Computed properties of Nb3Ru4Al (Cmmm)

Nb3Ru4Al was modelled from Ta3Ru4Al (Cmmm; itself made from TaRu by substitution) by replacing Ta by Nb.

Method
Structure relaxed by r2SCAN in our DFT code. Also run on that structure: the hybrid HSE06 (our DFT code). Relaxed separately: PBEsol (our DFT code) and the machine-learned potential SevenNet-0.

Computing times, on virtual CPUs of a shared AMD EPYC server
Method | k-points | One run
r2SCAN (our DFT code) | 6×6×11 | 45 s on 1 CPU
r2SCAN (GPAW) | 6×6×11 | not given
PBEsol (our DFT code) | 6×6×11 | 42 s on 1 CPU
HSE06 (our DFT code) | 5×5×9 | 76 s on 4 CPUs
HSE12 (our DFT code) | 5×5×9 | 68 s on 4 CPUs
SevenNet-0 | n/a | under 1 s on 1 CPU
One run is the wall time to compute the 8-atom cell from scratch, at fixed geometry with those k-points, plus any analysis of its bands, orbitals and charges, which differs between methods.

HSE06 tends to make a metal's bands too wide and its moments too large, so a GGA is often nearer to measurement. The density of states is a broadened average over interpolated bands, and can be 20% or more from the value at the Fermi level itself. A review of the runs doubts the density of states from HSE06 (our DFT code) and HSE12 (our DFT code), as the k-mesh, or the interpolation on it, may be too coarse.

Properties
Formation energy (eV/atom): r2SCAN gives −0.460, PBEsol gives −0.386, SevenNet-0 gives −0.416
Volume per atom (Å³): r2SCAN gives 15.12, PBEsol gives 14.87, SevenNet-0 gives 15.38
Bulk modulus (GPa): PBEsol gives 248, SevenNet-0 gives 224
Density of states at E_F (states/eV per atom): r2SCAN gives 0.73, HSE06 gives 0.48, PBEsol gives 0.78
Shear modulus (GPa): PBEsol gives 69, SevenNet-0 gives 34
Debye temperature from elasticity (K): PBEsol gives 360, SevenNet-0 gives 257
Highest phonon at Γ (cm⁻¹): PBEsol gives 340, SevenNet-0 gives 269

It has no band gap in r2SCAN, and the states at the Fermi level are mainly Nb d and Ru d. It has none in HSE06 or HSE12 either.

Stability
At 0 K, PBEsol finds an imaginary vibration in a supercell of 128 atoms, which may only come from too few k-points.

Structure
The crystal is orthorhombic (Cmmm). Its primitive cell in extended XYZ format, in Å:
8
Lattice="3.0655 -6.309 0 3.0655 6.309 0 0 0 3.1273" pbc="T T T"
Al 3.065 0 1.564
Ru 4.577 -1.51 0
Ru 1.554 -1.51 0
Ru 1.554 1.51 0
Ru 4.577 1.51 0
Nb 0 0 1.564
Nb 3.065 3.138 1.564
Nb 3.065 -3.138 1.564